Relaxed structures: CaSO4

One point defect at a time was put into CaSO4: O vacancy; S vacancy; Ca vacancy. The perfect cell has 24 atoms. Its lattice was held, and the atoms relaxed.

A neutral O vacancy in CaSO4 (F-43m), 24-atom cell, relaxed in PBE (Quantum ESPRESSO):
{"group": "R3m", "cell": {"a": 12.07, "c": 14.783}, "sites": [["Ca", "3a", 0, 0, 0.2593], ["Ca", "9b", 0.0068, 0.5034, 0.2504], ["O", "9b", 0.0679, 0.1357, 0.5177], ["O", "9b", 0.1701, 0.3401, 0.7362], ["O", "9b", 0.1975, 0.0987, 0.2074], ["O", "18c", 0.0329, 0.2678, 0.8695], ["S", "3a", 0, 0, 0.4783], ["S", "9b", 0.1678, 0.3356, 0.837]]}

A neutral S vacancy in CaSO4 (F-43m), 24-atom cell, spin-polarized, relaxed in PBE (Quantum ESPRESSO):
23
Lattice="-8.5348 0 0 0 0 8.5348 0 8.5348 0" pbc="T T T"
S -4.272 4.253 0.016
O -7.669 7.8 0.586
O -0.696 0.613 0.914
O -3.4 3.379 0.855
O -5.125 5.11 0.892
Ca -2.085 2.064 2.103
Ca -6.465 6.463 2.073
O -3.435 0.875 3.438
O -0.879 3.413 3.422
O -7.71 5.153 3.394
O -5.149 7.679 3.415
S -4.295 0.002 4.29
S -0.015 4.285 4.272
O -7.673 3.429 5.126
O -0.868 5.145 5.146
O -3.428 7.677 5.15
O -5.17 0.845 5.159
Ca -6.49 2.087 6.474
Ca -2.095 6.462 6.476
O -5.147 3.399 7.693
O -3.416 5.124 7.691
O -7.962 0.864 7.81
O -0.784 7.818 7.847
